Relaxed structures: Zr8Mo

In Zr8Mo, every Mo atom was replaced by V, Cr, Nb or W. Each began in the structure of Zr8Mo, and the atoms and the lattice relaxed within its symmetry.

Zr8Mo (I4/mmm), unstable to distortion according to a learned potential, relaxed in r2SCAN:
{"group": "I4/mmm", "cell": {"a": 10.844, "c": 3.394}, "sites": [["Mo", "2a", 0, 0, 0], ["Zr", "8h", 0.152, 0.152, 0.5], ["Zr", "8i", 0, 0.3338, 0]]}

Zr8V (I4/mmm), not the ground state, unstable to distortion according to a learned potential, relaxed in HSE06 (doubtful):
{"group": "I4/mmm", "cell": {"a": 11.164, "c": 3.177}, "sites": [["V", "2a", 0, 0, 0], ["Zr", "8h", 0.1518, 0.1518, 0.5], ["Zr", "8i", 0, 0.3331, 0]]}

Zr8Cr (I4/mmm), unstable to distortion according to a learned potential, relaxed in PBEsol:
{"group": "I4/mmm", "cell": {"a": 10.697, "c": 3.267}, "sites": [["Cr", "2a", 0, 0, 0], ["Zr", "8h", 0.1498, 0.1498, 0.5], ["Zr", "8i", 0, 0.3317, 0]]}

Zr8Cr (I4/mmm), unstable to distortion according to a learned potential, relaxed in HSE06:
{"group": "I4/mmm", "cell": {"a": 10.976, "c": 3.282}, "sites": [["Cr", "2a", 0, 0, 0], ["Zr", "8h", 0.1454, 0.1454, 0.5], ["Zr", "8i", 0, 0.3347, 0]]}

Zr8Nb (I4/mmm), unstable to distortion according to a learned potential, relaxed in PBEsol:
{"group": "I4/mmm", "cell": {"a": 11.176, "c": 3.082}, "sites": [["Nb", "2a", 0, 0, 0], ["Zr", "8h", 0.1602, 0.1602, 0.5], ["Zr", "8i", 0, 0.3322, 0]]}

Zr8Nb (I4/mmm), unstable to distortion according to a learned potential, relaxed in HSE06:
{"group": "I4/mmm", "cell": {"a": 11.249, "c": 3.194}, "sites": [["Nb", "2a", 0, 0, 0], ["Zr", "8h", 0.1573, 0.1573, 0.5], ["Zr", "8i", 0, 0.3332, 0]]}
